Relaxed structures: Mo3WS8

In Mo3WS8, a fraction x of the S atoms was replaced by Se. Every composition used one cell of 12 atoms with 8 of these sites, and the atoms and the lattice relaxed.

Mo3WSeS7 (Cm), relaxed in r2SCAN+D3(BJ):
{"group": "Cm", "cell": {"a": 25.538, "b": 3.185, "c": 5.514, "beta": 102.46}, "sites": [["Mo", "2a", 0.1229, 0.5, 0.287], ["Mo", "2a", 0.1229, 0, 0.7922], ["Mo", "2a", 0.376, 0.5, 0.208], ["S", "2a", 0.0605, 0.5, 0.8935], ["S", "2a", 0.0616, 0, 0.3953], ["S", "2a", 0.185, 0.5, 0.0183], ["S", "2a", 0.3136, 0, 0.9801], ["S", "2a", 0.3138, 0.5, 0.4806], ["S", "2a", 0.4381, 0.5, 0.6053], ["S", "2a", 0.4383, 0, 0.1042], ["Se", "2a", 0.1914, 0, 0.5249], ["W", "2a", 0.3759, 0, 0.7106]]}

Mo3WSeS7 (Cm), relaxed in rVV10:
{"group": "Cm", "cell": {"a": 25.715, "b": 3.232, "c": 5.596, "beta": 102.56}, "sites": [["Mo", "2a", 0.1228, 0.5, 0.9588], ["Mo", "2a", 0.1228, 0, 0.4533], ["Mo", "2a", 0.376, 0.5, 0.5441], ["S", "2a", 0.0599, 0.5, 0.2269], ["S", "2a", 0.0611, 0, 0.7273], ["S", "2a", 0.1854, 0.5, 0.3519], ["S", "2a", 0.3131, 0, 0.6467], ["S", "2a", 0.3133, 0.5, 0.1468], ["S", "2a", 0.4386, 0.5, 0.2715], ["S", "2a", 0.4388, 0, 0.7728], ["Se", "2a", 0.1922, 0, 0.8586], ["W", "2a", 0.3759, 0, 0.0413]]}

Mo3WSe4S4 (Cm), relaxed in r2SCAN+D3(BJ):
{"group": "Cm", "cell": {"a": 26.099, "b": 3.234, "c": 5.59, "beta": 101.23}, "sites": [["Mo", "2a", 0.1247, 0, 0.4584], ["Mo", "2a", 0.3753, 0.5, 0.5405], ["Mo", "2a", 0.3754, 0, 0.0413], ["S", "2a", 0.0656, 0.5, 0.2376], ["S", "2a", 0.1837, 0, 0.847], ["S", "2a", 0.3163, 0.5, 0.1538], ["S", "2a", 0.4342, 0, 0.7615], ["Se", "2a", 0.058, 0, 0.7325], ["Se", "2a", 0.1913, 0.5, 0.3529], ["Se", "2a", 0.3089, 0, 0.6474], ["Se", "2a", 0.4419, 0.5, 0.2673], ["W", "2a", 0.1246, 0.5, 0.9599]]}

Mo3WSe4S4 (Cm), relaxed in rVV10:
{"group": "Cm", "cell": {"a": 26.282, "b": 3.284, "c": 5.675, "beta": 101.04}, "sites": [["Mo", "2a", 0.1246, 0.5, 0.9585], ["Mo", "2a", 0.1247, 0, 0.4594], ["Mo", "2a", 0.3753, 0.5, 0.5418], ["S", "2a", 0.0655, 0.5, 0.2393], ["S", "2a", 0.184, 0, 0.845], ["S", "2a", 0.3159, 0.5, 0.1542], ["S", "2a", 0.4347, 0, 0.7615], ["Se", "2a", 0.0572, 0, 0.7334], ["Se", "2a", 0.1919, 0.5, 0.3516], ["Se", "2a", 0.3079, 0, 0.648], ["Se", "2a", 0.4429, 0.5, 0.267], ["W", "2a", 0.3754, 0, 0.0403]]}

Mo3WSe6S2 (Cm), relaxed in r2SCAN+D3(BJ):
{"group": "Cm", "cell": {"a": 26.4, "b": 3.266, "c": 5.655, "beta": 102.24}, "sites": [["Mo", "2a", 0.1238, 0.5, 0.9607], ["Mo", "2a", 0.1239, 0, 0.4545], ["Mo", "2a", 0.374, 0.5, 0.538], ["S", "2a", 0.0654, 0.5, 0.2332], ["S", "2a", 0.3154, 0.5, 0.1482], ["Se", "2a", 0.0592, 0, 0.7267], ["Se", "2a", 0.1881, 0, 0.8547], ["Se", "2a", 0.1893, 0.5, 0.3556], ["Se", "2a", 0.3092, 0, 0.643], ["Se", "2a", 0.4383, 0, 0.7718], ["Se", "2a", 0.4396, 0.5, 0.2709], ["W", "2a", 0.3738, 0, 0.0426]]}

Mo3WSe6S2 (Cm), relaxed in rVV10:
{"group": "Cm", "cell": {"a": 26.618, "b": 3.319, "c": 5.746, "beta": 102.31}, "sites": [["Mo", "2a", 0.126, 0, 0.4621], ["Mo", "2a", 0.3762, 0.5, 0.5459], ["Mo", "2a", 0.3763, 0, 0.0394], ["S", "2a", 0.1851, 0, 0.8519], ["S", "2a", 0.435, 0, 0.7671], ["Se", "2a", 0.0597, 0, 0.7285], ["Se", "2a", 0.0611, 0.5, 0.2275], ["Se", "2a", 0.1916, 0.5, 0.3575], ["Se", "2a", 0.31, 0, 0.644], ["Se", "2a", 0.3112, 0.5, 0.1449], ["Se", "2a", 0.4416, 0.5, 0.274], ["W", "2a", 0.1263, 0.5, 0.9571]]}

Mo3WSe8 (Imm2), relaxed in r2SCAN+D3(BJ):
{"group": "Imm2", "cell": {"a": 3.301, "b": 26.053, "c": 5.717}, "sites": [["Mo", "2a", 0, 0, 0.6678], ["Mo", "4d", 0, 0.25, 0.3333], ["Se", "4d", 0, 0.0636, 0.3333], ["Se", "4d", 0, 0.1864, 0.6666], ["Se", "4d", 0, 0.3136, 0.6666], ["Se", "4d", 0, 0.4363, 0.3335], ["W", "2b", 0, 0.5, 0.6655]]}

Mo3WSe8 (Imm2), relaxed in rVV10:
{"group": "Imm2", "cell": {"a": 3.355, "b": 26.272, "c": 5.812}, "sites": [["Mo", "2a", 0, 0, 0.6679], ["Mo", "4d", 0, 0.25, 0.3333], ["Se", "4d", 0, 0.0643, 0.3334], ["Se", "4d", 0, 0.1858, 0.6666], ["Se", "4d", 0, 0.3142, 0.6666], ["Se", "4d", 0, 0.4356, 0.3335], ["W", "2b", 0, 0.5, 0.6655]]}
